Relaxed structures: CdHgS2

Films of CdHgS2 with (11-20) faces were cut to different thicknesses. Each has the bulk's composition, and bare surfaces. The in-plane lattice was held at the bulk's, and all atoms relaxed.

The (11-20) surface of CdHgS2 (P3m1), 4.2 Å film, relaxed in PBE:
8
Lattice="6.866 0 0 0 7.308 0 0 0 15.1096" pbc="T T F"
S 0.982 3.71 6.327
S 4.397 6.021 6.354
Cd 3.306 3.949 7.198
Hg 6.736 5.807 7.221
Cd 3.306 0.295 7.911
Hg 6.736 2.153 7.889
S 0.982 0.056 8.782
S 4.397 2.367 8.756

The (11-20) surface of CdHgS2 (P3m1), 6.3 Å film, relaxed in PBE:
12
Lattice="6.866 0 0 0 7.308 0 0 0 17.2192" pbc="T T F"
S 0.95 3.479 6.378
S 4.311 6.327 6.403
Hg 6.594 5.556 6.814
Cd 3.277 4.127 6.903
Cd 3.539 0.129 8.61
Hg 0.254 2.311 8.61
S 4.394 2.577 8.61
S 0.945 7.161 8.61
Cd 3.277 4.127 10.316
Hg 6.594 5.556 10.405
S 0.95 3.479 10.842
S 4.311 6.327 10.816

The (11-20) surface of CdHgS2 (P3m1), 8.4 Å film, relaxed in PBE:
16
Lattice="6.866 0 0 0 7.308 0 0 0 19.3289" pbc="T T F"
S 0.922 3.563 6.334
S 4.294 6.219 6.377
Cd 3.252 4.062 7.029
Hg 6.624 5.661 6.963
Hg 0.114 2.369 8.428
Cd 3.507 0.06 8.497
S 4.344 2.491 8.669
S 0.92 7.242 8.654
S 0.92 3.588 10.675
S 4.344 6.145 10.66
Cd 3.507 3.714 10.832
Hg 0.114 6.023 10.901
Cd 3.252 0.408 12.3
Hg 6.624 2.007 12.366
S 4.294 2.565 12.951
S 0.922 7.217 12.995
